Relaxed structures: CuO

A uniaxial stress strained CuO along [110]. Positive strain is tensile. The atoms and the rest of the lattice relaxed, so that the only stress is the imposed one.

CuO (F-43m), relaxed in MS-B86bl (VASP):
{"group": "F-43m", "cell": {"a": 4.511}, "sites": [["Cu", "4a", 0, 0, 0], ["O", "4d", 0.25, 0.25, 0.75]]}

CuO (F-43m), relaxed in HSE06 (our DFT code):
{"group": "F-43m", "cell": {"a": 4.476}, "sites": [["Cu", "4a", 0, 0, 0], ["O", "4d", 0.25, 0.25, 0.75]]}

CuO (F-43m), relaxed in HISS (our DFT code):
{"group": "F-43m", "cell": {"a": 4.45}, "sites": [["Cu", "4a", 0, 0, 0], ["O", "4c", 0.25, 0.25, 0.25]]}

CuO (F-43m), -2.4% uniaxial strain along [110], relaxed in r2SCAN (our DFT code):
{"group": "Imm2", "cell": {"a": 3.08, "b": 3.134, "c": 4.589}, "sites": [["Cu", "2a", 0, 0, 0.0021], ["O", "2b", 0, 0.5, 0.2479]]}

CuO (F-43m), -2.4% uniaxial strain along [110], relaxed in PBEsol (our DFT code):
{"group": "Imm2", "cell": {"a": 3.071, "b": 3.129, "c": 4.568}, "sites": [["Cu", "2a", 0, 0, 0.0023], ["O", "2b", 0, 0.5, 0.2477]]}

CuO (F-43m), -2.4% uniaxial strain along [110], relaxed in LDA (VASP):
{"group": "Imm2", "cell": {"a": 3.038, "b": 3.094, "c": 4.522}, "sites": [["Cu", "2a", 0, 0, 0.0023], ["O", "2b", 0, 0.5, 0.2477]]}

CuO (F-43m), -2.4% uniaxial strain along [110], relaxed in MS-B86bl (VASP):
{"group": "Imm2", "cell": {"a": 3.113, "b": 3.153, "c": 4.651}, "sites": [["Cu", "2a", 0, 0, 0.0011], ["O", "2b", 0, 0.5, 0.2489]]}

CuO (F-43m), -2.4% uniaxial strain along [110], relaxed in HSE06 (our DFT code) (doubtful: the cells may differ in a second way, such as a distortion that only some of them made, so their differences needn't come from the stated change):
{"group": "Imm2", "cell": {"a": 3.089, "b": 3.17, "c": 4.598}, "sites": [["Cu", "2a", 0, 0, 0.9983], ["O", "2b", 0, 0.5, 0.2517]]}

CuO (F-43m), -2.4% uniaxial strain along [110], relaxed in HISS (our DFT code) (doubtful: the cells may differ in a second way, such as a distortion that only some of them made, so their differences needn't come from the stated change):
{"group": "Imm2", "cell": {"a": 3.071, "b": 3.176, "c": 4.809}, "sites": [["Cu", "2a", 0, 0, 0.985], ["O", "2b", 0, 0.5, 0.265]]}

CuO (F-43m), -1.2% uniaxial strain along [110], relaxed in r2SCAN (our DFT code):
{"group": "Imm2", "cell": {"a": 3.118, "b": 3.145, "c": 4.528}, "sites": [["Cu", "2a", 0, 0, 0.001], ["O", "2b", 0, 0.5, 0.249]]}

CuO (F-43m), -1.2% uniaxial strain along [110], relaxed in PBEsol (our DFT code):
{"group": "Imm2", "cell": {"a": 3.109, "b": 3.137, "c": 4.509}, "sites": [["Cu", "2a", 0, 0, 0.0012], ["O", "2b", 0, 0.5, 0.2488]]}

CuO (F-43m), -1.2% uniaxial strain along [110], relaxed in LDA (VASP):
{"group": "Imm2", "cell": {"a": 3.075, "b": 3.103, "c": 4.463}, "sites": [["Cu", "2a", 0, 0, 0.0012], ["O", "2b", 0, 0.5, 0.2488]]}

CuO (F-43m), -1.2% uniaxial strain along [110], relaxed in HSE06 (our DFT code):
{"group": "Imm2", "cell": {"a": 3.127, "b": 3.148, "c": 4.55}, "sites": [["Cu", "2a", 0, 0, 0.0004], ["O", "2b", 0, 0.5, 0.2496]]}

CuO (F-43m), -1.2% uniaxial strain along [110], relaxed in HISS (our DFT code) (doubtful: the cells may differ in a second way, such as a distortion that only some of them made, so their differences needn't come from the stated change):
{"group": "Imm2", "cell": {"a": 3.109, "b": 3.185, "c": 4.728}, "sites": [["Cu", "2a", 0, 0, 0.9854], ["O", "2b", 0, 0.5, 0.2646]]}

CuO (F-43m), +1.2% uniaxial strain along [110], relaxed in r2SCAN (our DFT code):
{"group": "Imm2", "cell": {"a": 3.17, "b": 3.194, "c": 4.395}, "sites": [["Cu", "2a", 0, 0, 0.999], ["O", "2b", 0, 0.5, 0.751]]}

CuO (F-43m), +1.2% uniaxial strain along [110], relaxed in PBEsol (our DFT code):
{"group": "Imm2", "cell": {"a": 3.157, "b": 3.184, "c": 4.386}, "sites": [["Cu", "2a", 0, 0, 0.9988], ["O", "2b", 0, 0.5, 0.7512]]}

CuO (F-43m), +1.2% uniaxial strain along [110], relaxed in LDA (VASP):
{"group": "Imm2", "cell": {"a": 3.125, "b": 3.15, "c": 4.337}, "sites": [["Cu", "2a", 0, 0, 0.9989], ["O", "2b", 0, 0.5, 0.7511]]}

CuO (F-43m), +1.2% uniaxial strain along [110], relaxed in MS-B86bl (VASP):
{"group": "Imm2", "cell": {"a": 3.226, "b": 3.228, "c": 4.404}, "sites": [["Cu", "2a", 0, 0, 0.9999], ["O", "2b", 0, 0.5, 0.7501]]}

CuO (F-43m), +1.2% uniaxial strain along [110], relaxed in HSE06 (our DFT code):
{"group": "Imm2", "cell": {"a": 3.185, "b": 3.203, "c": 4.396}, "sites": [["Cu", "2a", 0, 0, 0.0004], ["O", "2b", 0, 0.5, 0.2496]]}

CuO (F-43m), +2.4% uniaxial strain along [110], relaxed in r2SCAN (our DFT code):
{"group": "Imm2", "cell": {"a": 3.187, "b": 3.232, "c": 4.321}, "sites": [["Cu", "2a", 0, 0, 0.998], ["O", "2b", 0, 0.5, 0.752]]}

CuO (F-43m), +2.4% uniaxial strain along [110], relaxed in PBEsol (our DFT code):
{"group": "Imm2", "cell": {"a": 3.17, "b": 3.222, "c": 4.319}, "sites": [["Cu", "2a", 0, 0, 0.9977], ["O", "2b", 0, 0.5, 0.7523]]}

CuO (F-43m), +2.4% uniaxial strain along [110], relaxed in LDA (VASP):
{"group": "Imm2", "cell": {"a": 3.139, "b": 3.187, "c": 4.268}, "sites": [["Cu", "2a", 0, 0, 0.0022], ["O", "2b", 0, 0.5, 0.2478]]}

CuO (F-43m), +2.4% uniaxial strain along [110], relaxed in MS-B86bl (VASP):
{"group": "Imm2", "cell": {"a": 3.232, "b": 3.266, "c": 4.351}, "sites": [["Cu", "2a", 0, 0, 0.999], ["O", "2b", 0, 0.5, 0.751]]}

CuO (F-43m), +2.4% uniaxial strain along [110], other dimensions held, relaxed in r2SCAN (our DFT code):
{"group": "Imm2", "cell": {"a": 3.156, "b": 3.232, "c": 4.464}, "sites": [["Cu", "2a", 0, 0, 0.9971], ["O", "2b", 0, 0.5, 0.7529]]}

CuO (F-43m), +2.4% uniaxial strain along [110], other dimensions held, relaxed in PBEsol (our DFT code):
{"group": "Imm2", "cell": {"a": 3.146, "b": 3.222, "c": 4.45}, "sites": [["Cu", "2a", 0, 0, 0.003], ["O", "2b", 0, 0.5, 0.247]]}

CuO (F-43m), +2.4% uniaxial strain along [110], other dimensions held, relaxed in LDA (VASP):
{"group": "Imm2", "cell": {"a": 3.113, "b": 3.187, "c": 4.402}, "sites": [["Cu", "2a", 0, 0, 0.9969], ["O", "2b", 0, 0.5, 0.7531]]}

CuO (F-43m), +2.4% uniaxial strain along [110], other dimensions held, relaxed in MS-B86bl (VASP):
{"group": "Imm2", "cell": {"a": 3.19, "b": 3.266, "c": 4.511}, "sites": [["Cu", "2a", 0, 0, 0.003], ["O", "2b", 0, 0.5, 0.247]]}

CuO (F-43m), +2.4% uniaxial strain along [110], other dimensions held, relaxed in HSE06 (our DFT code) (doubtful: the cells may differ in a second way, such as a distortion that only some of them made, so their differences needn't come from the stated change):
{"group": "Imm2", "cell": {"a": 3.165, "b": 3.241, "c": 4.476}, "sites": [["Cu", "2a", 0, 0, 0.9993], ["O", "2b", 0, 0.5, 0.7507]]}

CuO (F-43m), +2.4% uniaxial strain along [110], other dimensions held, relaxed in HISS (our DFT code) (doubtful: the cells may differ in a second way, such as a distortion that only some of them made, so their differences needn't come from the stated change):
{"group": "Imm2", "cell": {"a": 3.147, "b": 3.222, "c": 4.45}, "sites": [["Cu", "2a", 0, 0, 0.0058], ["O", "2b", 0, 0.5, 0.7442]]}
